ScTaNb2Re2 (Imm2)

This crystal was built from ScNb3Re2 (Imm2; itself made from ZrMo2 by substitution) by replacing 33.3% of the Nb by Ta in an ordered pattern.

We optimised the atoms and lattice with plane-wave PBE, keeping the symmetry. For comparison we relaxed it with the machine-learned potential PET-OMAD-S and r2SCAN.

Computing times, on virtual CPUs of a shared Intel Xeon (Granite Rapids) server
Method | k-points | One run
PBE | 9×9×9 | 5.4 min on 1 CPU
r2SCAN | 9×9×9 | 3.2 min on 1 CPU
PET-OMAD-S | n/a | under 1 s on 1 CPU
One run is the wall time to compute the 6-atom cell from scratch, at fixed geometry with those k-points, plus any analysis of its bands, orbitals and charges, which differs between methods.

The density of states is a broadened average over interpolated bands, and can be 20% or more from the value at the Fermi level itself.

data_ScTaNb2Re2
_symmetry_space_group_name_H-M 'Imm2'
_symmetry_Int_Tables_number 44
_cell_length_a 5.301
_cell_length_b 5.459
_cell_length_c 7.516
_cell_angle_alpha 90
_cell_angle_beta 90
_cell_angle_gamma 90
loop_
_atom_site_label
_atom_site_fract_x
_atom_site_fract_y
_atom_site_fract_z
Sc1 0 0 0.7476
Ta1 0.5 0 0.0054
Nb1 0 0.2499 0.1245
Re1 0.2504 0 0.374

Property | PBE | PET-OMAD-S | r2SCAN
Formation energy (eV/atom) | −0.144 | −0.084 | −0.180
Volume per atom (Å³) | 18.13 | 17.58 | 17.94
Bulk modulus (GPa) | n/a | 195 | n/a
Density of states within 0.4 eV of E_F (states/eV per atom) | 0.55 | n/a | 0.48

It has no band gap in PBE, and the states at the Fermi level are mainly Nb d and Re d.

At 0 K, PET-OMAD-S finds no imaginary vibration in a supercell of 48 atoms. Its PBE energy of mixing from ScNb3Re2 and ScTa3Re2 in the Cm structure is +12 meV/atom.